Relaxed structures: Se

Biaxial strain was applied to pure Se in the (0001) plane. Positive strain is tensile. The atoms and the rest of the lattice relaxed, so that the only stress is the imposed one.

Se (P3121), -0.75% biaxial strain in the (0001) plane, relaxed in PBE+D3(BJ):
{"group": "P3_121", "cell": {"a": 4.035, "c": 5.152}, "sites": [["Se", "3a", 0, 0.249, "2/3"]]}

Se (P3121), -2.25% biaxial strain in the (0001) plane, relaxed in PBE+D3(BJ):
{"group": "P3_121", "cell": {"a": 3.974, "c": 5.197}, "sites": [["Se", "3a", 0, 0.2523, "2/3"]]}

Se (P3121), -2.25% biaxial strain in the (0001) plane, other dimensions held, relaxed in PBE+D3(BJ):
{"group": "P3_121", "cell": {"a": 3.974, "c": 5.131}, "sites": [["Se", "3a", 0, 0.2548, "2/3"]]}
